Relaxed structures: Bi2Te3

In Bi2Te3, one Te atom in 21 (3-fold site) was replaced by Sb or I. All runs used one cell of 35 atoms, in which the atoms and the lattice relaxed.

Bi2Te3 (R-3m), relaxed in rev-vdW-DF2 (VASP):
{"group": "R-3m", "cell": {"a": 4.421, "c": 31.133}, "sites": [["Bi", "6c", 0, 0, 0.399], ["Te", "3a", 0, 0, 0], ["Te", "6c", 0, 0, 0.2121]]}

Sb substituting for Te (3-fold site) in Bi2Te3 (R-3m), 1 in 21, relaxed in r2SCAN+D3(BJ) (VASP):
{"group": "R3", "cell": {"a": 11.619, "c": 31.151}, "sites": [["Bi", "3a", 0, 0, 0.2564], ["Bi", "3a", 0, 0, 0.4598], ["Bi", "9b", 0.0472, 0.2319, 0.1208], ["Bi", "9b", 0.0503, 0.2401, 0.9232], ["Bi", "9b", 0.1421, 0.7136, 0.4597], ["Bi", "9b", 0.1432, 0.7131, 0.2554], ["Sb", "3a", 0, 0, 0.065], ["Te", "3a", 0, 0, 0.6445], ["Te", "3a", 0, 0, 0.8576], ["Te", "9b", 0.047, 0.2374, 0.311], ["Te", "9b", 0.0475, 0.2365, 0.7372], ["Te", "9b", 0.048, 0.2379, 0.5253], ["Te", "9b", 0.1424, 0.7121, 0.0705], ["Te", "9b", 0.1425, 0.7138, 0.8575], ["Te", "9b", 0.1448, 0.7154, 0.645]]}

Sb substituting for Te (3-fold site) in Bi2Te3 (R-3m), 1 in 21, relaxed in rev-vdW-DF2 (VASP):
{"group": "R3", "cell": {"a": 11.689, "c": 30.85}, "sites": [["Bi", "3a", 0, 0, 0.1712], ["Bi", "3a", 0, 0, 0.9699], ["Bi", "9b", 0.0467, 0.8086, 0.6366], ["Bi", "9b", 0.047, 0.8102, 0.8391], ["Bi", "9b", 0.1438, 0.4267, 0.1714], ["Bi", "9b", 0.1479, 0.4337, 0.9748], ["Sb", "3a", 0, 0, 0.3652], ["Te", "3a", 0, 0, 0.5709], ["Te", "3a", 0, 0, 0.7819], ["Te", "9b", 0.0456, 0.8088, 0.027], ["Te", "9b", 0.0468, 0.8095, 0.2378], ["Te", "9b", 0.049, 0.812, 0.4483], ["Te", "9b", 0.1427, 0.4289, 0.782], ["Te", "9b", 0.1434, 0.4287, 0.57], ["Te", "9b", 0.1441, 0.4303, 0.3601]]}

I substituting for Te (3-fold site) in Bi2Te3 (R-3m), 1 in 21, relaxed in r2SCAN+D3(BJ) (VASP):
{"group": "R3", "cell": {"a": 11.739, "c": 31.291}, "sites": [["Bi", "3a", 0, 0, 0.1114], ["Bi", "3a", 0, 0, 0.3139], ["Bi", "9b", 0.0487, 0.2368, 0.7783], ["Bi", "9b", 0.0501, 0.2528, 0.9868], ["Bi", "9b", 0.1406, 0.7105, 0.3152], ["Bi", "9b", 0.1432, 0.7186, 0.1139], ["I", "3a", 0, 0, 0.9289], ["Te", "3a", 0, 0, 0.4994], ["Te", "3a", 0, 0, 0.714], ["Te", "9b", 0.0445, 0.2376, 0.5957], ["Te", "9b", 0.0463, 0.237, 0.1661], ["Te", "9b", 0.0476, 0.2377, 0.3796], ["Te", "9b", 0.1428, 0.7138, 0.7142], ["Te", "9b", 0.1432, 0.7161, 0.9288], ["Te", "9b", 0.1433, 0.7149, 0.4988]]}

I substituting for Te (3-fold site) in Bi2Te3 (R-3m), 1 in 21, relaxed in rev-vdW-DF2 (VASP):
{"group": "R3", "cell": {"a": 11.78, "c": 30.952}, "sites": [["Bi", "3a", 0, 0, 0.6872], ["Bi", "3a", 0, 0, 0.8873], ["Bi", "9b", 0.0439, 0.8076, 0.3528], ["Bi", "9b", 0.0525, 0.8106, 0.5516], ["Bi", "9b", 0.131, 0.4141, 0.6809], ["Bi", "9b", 0.1452, 0.43, 0.8872], ["I", "3a", 0, 0, 0.0728], ["Te", "3a", 0, 0, 0.2862], ["Te", "3a", 0, 0, 0.4976], ["Te", "9b", 0.0471, 0.809, 0.9526], ["Te", "9b", 0.0485, 0.8098, 0.1653], ["Te", "9b", 0.0494, 0.8097, 0.7407], ["Te", "9b", 0.14, 0.4286, 0.0739], ["Te", "9b", 0.1426, 0.4306, 0.4977], ["Te", "9b", 0.1443, 0.429, 0.2869]]}
